Relaxed structures: CsKSn2I6

In CsKSn2I6, every I atom was replaced by Cl or Br. Each began in the structure of CsKSn2I6, and the atoms and the lattice relaxed within its symmetry.

CsKSn2Br6 (P4/mmm), held on the lattice of CsKSn2I6, relaxed in PBEsol (VASP):
{"group": "P4/mmm", "cell": {"a": 6.148, "c": 12.297}, "sites": [["Br", "1a", 0, 0, 0], ["Br", "1b", 0, 0, 0.5], ["Br", "4i", 0, 0.5, 0.2446], ["Cs", "1d", 0.5, 0.5, 0.5], ["K", "1c", 0.5, 0.5, 0], ["Sn", "2g", 0, 0, 0.2473]]}
